Magnetic moments of Cs2In2Cr2O7 (P-31m)

The starting structure is that of Rb2In4O7 (P-31m), with the In on one of its sites replaced by Cr, and Rb replaced by Cs.

VASP relaxed the atoms and the lattice in PBE+U, with PBE PAW potentials (O, Cr_pv, In_d, Cs_sv), a 520 eV cutoff, Gaussian smearing of 0.05 eV, U = 3.7 eV on Cr d and 5×5×3 k-points along the computed cell's own vectors. r2SCAN was run once at that geometry, with no U, from the same starting spins. Its potential for Cr has the 3p shell in the core. The spins are collinear and spin–orbit coupling is left out, so no moment has an orbital part. An atom's moment is the part within a sphere round it, so the atoms' moments needn't add up to the cell's. In a test, such moments on V to Ni lay typically 0.2 to 0.4 μB from measured ordered moments. In a test, a search of spin orders like the one below ended with antiparallel spins for three in four known antiferromagnets, and with parallel ones for seven in eight ferromagnets.

Computing times, on virtual CPUs of a shared server
Method | k-points | Work | Runs | Total CPU time
PBE+U (VASP) | 5×5×3 | 1 cell of 13 atoms, relaxed | 5 | 96 min
r2SCAN (VASP) | 5×5×3 | 1 cell of 13 atoms, fixed geometry | 1 | 13 min
A total includes any relaxation, mostly from another method's geometry, and further runs for band edges, spin states, other properties or references, whose cells and meshes can differ.

The PBE+U formation energy is against the pure elements, each relaxed by the same method but with no U on Cr. It includes the fitted corrections of Wang et al. (2021) that the Materials Project uses: −0.687 eV for each O and −1.999 eV for each Cr. In a test on known compounds, such values lay typically 0.05 eV per atom from measured enthalpies, and over 0.18 in one case of ten. It doesn't show whether the crystal is stable against other compounds.

The crystal is trigonal, P-31m (No. 162), with a = 5.556 Å, c = 7.402 Å. These and the sites are of the conventional cell, and the computed one has 13 atoms.

Element | Site | Position | Spin moment in PBE+U (μB) | Spin moment in r2SCAN (μB)
O | 6k | 0, 0.6322, 0.3526 | −0.04 | −0.02
O | 1a | 0, 0, 0 | 0.00 | 0.00
Cr | 2d | 1/3, 2/3, 1/2 | 2.98 | 2.92
In | 2e | 0, 0, 0.2849 | 0.02 | 0.03
Cs | 2c | 1/3, 2/3, 0 | 0.00 | 0.00

Property | Method and value
Net spin moment of the 13-atom cell | PBE+U gives 6.00 μB, r2SCAN gives 6.00 μB
Formation energy | PBE+U gives −1.968 eV/atom
Volume | PBE+U gives 15.22 Å³ per atom

In PBE+U the state given has parallel spins, and a gap at the computed k-points. Its spins started with sizes of 4 μB on Cr. The crystal was first relaxed from a start with parallel spins, and two other patterns of signs were then tried at that geometry. The first state is the one given. The nearest other had antiparallel spins that cancel, and lay within 1 meV per atom of Cr of it, above or below. So small a difference leaves the true order open. The relaxation kept the symmetry of the atoms and their starting spins. Any distortions of under 0.02 Å were then averaged out.